Relaxed structures: Ga3Al3NAs5

One point defect at a time was put into Ga3Al3NAs5: Al vacancy (site 3 of 3); Ga vacancy (site 1 of 3). The perfect cell has 24 atoms. Its lattice was held, and the atoms relaxed.

A neutral Al vacancy (site 3 of 3) in Ga3Al3NAs5 (Pmm2), 24-atom cell, spin-polarized, relaxed in PBE (VASP):
23
Lattice="3.9327 -3.9327 0 -3.9327 -3.9327 0 0 -3.9327 -16.5247" pbc="T T T"
Ga 0 -7.865 -16.14
Ga 0 -3.933 -16.14
N 1.966 -7.886 -15.185
N -1.966 -7.845 -15.185
Ga -1.966 -5.899 -14.288
Ga 1.966 -5.899 -14.266
As 0.006 -9.832 -12.776
As -0.006 -5.899 -12.776
Al 0 -7.865 -11.315
Al 0 -3.933 -11.315
As -1.966 -7.864 -9.82
As 1.966 -7.866 -9.82
Al -1.966 -5.899 -8.333
Al 1.966 -5.899 -8.335
As 0.004 -5.899 -6.852
As -0.004 -1.966 -6.852
Ga 0 -7.865 -5.328
Ga 0 -3.933 -5.328
As -1.966 -3.992 -3.847
As 1.966 -3.874 -3.847
Al 1.966 -5.899 -2.396
As -0.17 -5.899 -1.105
As 0.17 -1.966 -1.105

A neutral Ga vacancy (site 1 of 3) in Ga3Al3NAs5 (Pmm2), 24-atom cell, spin-polarized, relaxed in PBE (VASP):
23
Lattice="3.9327 -3.9327 0 -3.9327 -3.9327 0 0 -3.9327 -16.5247" pbc="T T T"
Ga 0 -7.865 -16.056
N -1.641 -7.865 -15.028
N 1.641 -7.865 -15.028
Ga -1.966 -5.899 -14.35
Ga 1.966 -5.899 -14.35
As 0 -9.868 -12.823
As 0 -5.862 -12.823
Al 0 -7.865 -11.407
Al 0 -3.933 -11.324
As -1.946 -7.865 -9.867
As 1.946 -7.865 -9.867
Al -1.966 -5.899 -8.385
Al 1.966 -5.899 -8.385
As 0 -5.91 -6.898
As 0 -1.956 -6.898
Ga 0 -7.865 -5.375
Ga 0 -3.933 -5.43
As -1.935 -3.933 -3.912
As 1.935 -3.933 -3.912
Al -1.966 -5.899 -2.397
Al 1.966 -5.899 -2.397
As 0 -6.129 -0.919
As 0 -1.736 -0.919
